HfTaFe4 (P63mc)

The starting structure is that of TaFe2 (P6_3/mmc), with 1/2 of the Ta replaced by Hf in one ordered arrangement.

How was it computed?
The geometry is from PBE (VASP, 450 eV cutoff) under symmetry constraints. Single-point runs followed with LDA (GPAW). Values from the machine-learned potential PET-OMat-S follow a separate relaxation.

Computing times, on virtual CPUs of a shared server
Method | k-points | One run
PBE (VASP) | 7×7×4 | not given
LDA (GPAW) | 7×7×4 | 11 min on 6 CPUs
PET-OMat-S | n/a | under 1 s on 1 CPU
One run is the wall time to compute the 12-atom cell from scratch, at fixed geometry with those k-points, plus any analysis of its bands, orbitals and charges, which differs between methods.

The density of states is a broadened average over interpolated bands, and can be 20% or more from the value at the Fermi level itself. The spins were started parallel, and another order may lie lower.

Where are the atoms?
The crystal is hexagonal (P63mc). Its primitive cell in POSCAR format:
HfTaFe4
1.0
2.4317 -4.2118 0
2.4317 4.2118 0
0 0 7.9319
Fe Hf Ta
8 2 2
Direct
0.3365 0.1683 0.7497
0.1683 0.8317 0.2497
0.1683 0.3365 0.2497
0.8317 0.6635 0.7497
0 0 0.0001
0.6635 0.8317 0.2497
0.8317 0.1683 0.7497
0 0 0.5001
0.6667 0.3333 0.4375
0.3333 0.6667 0.9375
0.3333 0.6667 0.5633
0.6667 0.3333 0.0633

What does the calculation predict?
Formation energy (eV/atom): PBE gives −0.250, PET-OMat-S gives −0.248
Spin moment per atom (μB): PBE gives 0.91, LDA gives 0.78
Volume per atom (Å³): PBE gives 13.54, PET-OMat-S gives 13.48
Bulk modulus (GPa): PET-OMat-S gives 110
Density of states within 0.4 eV of E_F (states/eV per atom): PBE gives 1.12, LDA gives 1.29

It has no band gap in PBE, and the states at the Fermi level are mainly Fe d. In Quantum ESPRESSO, PBE gives a spin moment per atom of 0.99 μB.

What is known of its stability?
At 0 K, PET-OMat-S finds no imaginary vibration in a supercell of 48 atoms.